Relaxed structures: ScAlO3

The amount of Zr in ScAlO3 was varied, by putting it in place of one Al atom in cells of 40 and 20 atoms. In each cell the atoms and the lattice relaxed.

Zr substituting for Al in ScAlO3 (R3c), 12.5% Zr, spin-polarized, relaxed in PBEsol (Quantum ESPRESSO):
{"group": "R3", "cell": {"a": 10.248, "c": 13.356}, "sites": [["Al", "3a", 0, 0, 0.6493], ["Al", "9b", 0.0004, 0.5004, 0.6492], ["Al", "9b", 0.1671, 0.8329, 0.4809], ["O", "9b", 0.0271, 0.3514, 0.0822], ["O", "9b", 0.0294, 0.8388, 0.0773], ["O", "9b", 0.0296, 0.6727, 0.5768], ["O", "9b", 0.035, 0.1739, 0.5786], ["O", "9b", 0.1454, 0.6714, 0.0785], ["O", "9b", 0.1481, 0.4721, 0.5816], ["O", "9b", 0.1596, 0.1333, 0.744], ["O", "9b", 0.1678, 0.0156, 0.2505], ["Sc", "3a", 0, 0, 0.3625], ["Sc", "3a", 0, 0, 0.8642], ["Sc", "9b", 0.0069, 0.5033, 0.3613], ["Sc", "9b", 0.1707, 0.8262, 0.1973], ["Zr", "3a", 0, 0, 0.1489]]}

Zr substituting for Al in ScAlO3 (R3c), 25% Zr, relaxed in PBEsol (Quantum ESPRESSO):
20
Lattice="-2.5734 -4.4572 0 -2.5734 4.4572 0 0 -2.9715 -9.115" pbc="T T T"
Sc -2.573 -4.457 -8.845
O -3.365 -2.732 -8.104
O -1.099 -1.548 -8.104
O -3.257 -0.177 -8.104
Zr -2.573 1.486 -7.089
Sc -2.573 -1.486 -6.478
O -1.591 -3.137 -5.625
O -4.494 -1.511 -5.625
O -1.634 0.19 -5.625
Al -2.573 -4.457 -4.717
Sc -2.573 1.486 -4.081
O -3.18 -3.048 -3.427
O -0.917 -1.23 -3.427
O -3.622 -0.179 -3.427
Al -2.573 -1.486 -2.557
Sc -2.573 -4.457 -1.901
O -1.643 -2.732 -1.234
O -4.118 -1.669 -1.234
O -1.96 -0.057 -1.234
Al -2.573 1.486 -0.313
